Crystal record: GaAl7Sb2As6 (Pmm2)

This crystal was derived from InAl7As8 (Pmm2; itself made from AlAs by substitution) by replacing In by Ga, then replacing 25% of the As by Sb in an ordered pattern.

We optimised the atoms and lattice with plane-wave HSE06 in VASP, keeping the symmetry. For comparison we relaxed it with r2SCAN (VASP) and the machine-learned potential SevenNet-l3i5.

Computing times, on virtual CPUs of a shared Intel Xeon server
Method | k-points | One run
HSE06 (VASP) | 5×2×2 | 10 min on 16 CPUs
r2SCAN (VASP) | 6×3×2 | 4.7 min on 2 CPUs
r2SCAN50 (VASP) | 3×2×1 | 7 min on 2 CPUs
SevenNet-l3i5 | n/a | under 1 s on 1 CPU
One run is the wall time to compute the 16-atom cell from scratch, at fixed geometry with those k-points, plus any analysis of its bands, orbitals and charges, which differs between methods. Semilocal runs correct the energies, forces and stresses of HSE06 (VASP) for a coarse k-mesh, and a single run's time leaves them out.

Spin-orbit coupling is left out of the properties listed below, though the crystal holds Sb. The HSE06 k-mesh is coarse, which can put its gap about 0.05 eV off.

Method | Band gap (eV) | Formation energy (eV/atom) | Volume per atom (Å³) | Harmonic-mean electron mass (m_e)
HSE06 | 1.19 | −0.496 | 24.44 | n/a
r2SCAN | 0.86 | −0.478 | 24.47 | 0.124
SevenNet-l3i5 | n/a | −0.369 | 25.55 | n/a

In HSE06 the gap is direct; the valence edge is mainly Sb p and As p; the conduction edge is mainly As s and Ga s. r2SCAN50 typically makes a semiconductor's gap 2.2 eV too wide. The hybrid r2SCAN50 in the program VASP disagrees on the band gap, giving 3.43 eV. PBEsol in the program VASP disagrees on the band gap, giving 0.40 eV.

Its HSE06 energy of mixing from GaAl7As8 and GaAl7Sb8 in the Pmm2 structure is +38 meV/atom.

Orthorhombic, Pmm2 (No. 25), with a = 4.101 Å, b = 8.211 Å, c = 11.610 Å
Al 2g (0, 0.260, 0.0046), 1d (1/2, 1/2, 0.2394), 2g (0, 0.240, 0.5048), 1d (1/2, 1/2, 0.7511), 1c (1/2, 0, 0.7392)
As 2h (1/2, 0.249, 0.1245), 2h (1/2, 0.251, 0.6249), 1b (0, 1/2, 0.8751), 1a (0, 0, 0.3758)
Sb 1b (0, 1/2, 0.3755), 1a (0, 0, 0.8754)
Ga 1c (1/2, 0, 0.2510)